Relaxed structures: Cd3Se2Te

In Cd3Se2Te, one Te atom in 4 was replaced by Br or Bi. All runs used one cell of 24 atoms, in which the atoms and the lattice relaxed.

Br substituting for Te in Cd3Se2Te (P-3m1), 1 in 4, relaxed in r2SCAN (VASP):
{"group": "P-3m1", "cell": {"a": 8.218, "c": 10.1}, "sites": [["Br", "1b", 0, 0, 0.5], ["Cd", "1a", 0, 0, 0], ["Cd", "2d", "1/3", "2/3", 0.6819], ["Cd", "3e", 0, 0.5, 0], ["Cd", "6i", 0.1699, 0.3398, 0.3158], ["Se", "2d", "1/3", "2/3", 0.1504], ["Se", "6i", 0.1639, 0.3278, 0.8352], ["Te", "3f", 0, 0.5, 0.5]]}

Br substituting for Te in Cd3Se2Te (P-3m1), 1 in 4, relaxed in PBE (VASP):
{"group": "P-3m1", "cell": {"a": 8.287, "c": 10.195}, "sites": [["Br", "1b", 0, 0, 0.5], ["Cd", "1a", 0, 0, 0], ["Cd", "2d", "1/3", "2/3", 0.6819], ["Cd", "3e", 0, 0.5, 0], ["Cd", "6i", 0.1698, 0.3396, 0.3159], ["Se", "2d", "1/3", "2/3", 0.1496], ["Se", "6i", 0.1638, 0.3275, 0.8347], ["Te", "3f", 0, 0.5, 0.5]]}

Bi substituting for Te in Cd3Se2Te (P-3m1), 1 in 4, relaxed in r2SCAN (VASP):
{"group": "P-3m1", "cell": {"a": 8.154, "c": 10.341}, "sites": [["Bi", "1b", 0, 0, 0.5], ["Cd", "1a", 0, 0, 0], ["Cd", "2d", "1/3", "2/3", 0.6826], ["Cd", "3e", 0, 0.5, 0], ["Cd", "6i", 0.1684, 0.3368, 0.3117], ["Se", "2d", "1/3", "2/3", 0.1621], ["Se", "6i", 0.1683, 0.3366, 0.8434], ["Te", "3f", 0, 0.5, 0.5]]}

Bi substituting for Te in Cd3Se2Te (P-3m1), 1 in 4, relaxed in PBE (VASP):
{"group": "P-3m1", "cell": {"a": 8.208, "c": 10.479}, "sites": [["Bi", "1b", 0, 0, 0.5], ["Cd", "1a", 0, 0, 0], ["Cd", "2d", "1/3", "2/3", 0.683], ["Cd", "3e", 0, 0.5, 0], ["Cd", "6i", 0.1691, 0.3381, 0.3104], ["Se", "2d", "1/3", "2/3", 0.1616], ["Se", "6i", 0.1683, 0.3366, 0.8431], ["Te", "3f", 0, 0.5, 0.5]]}
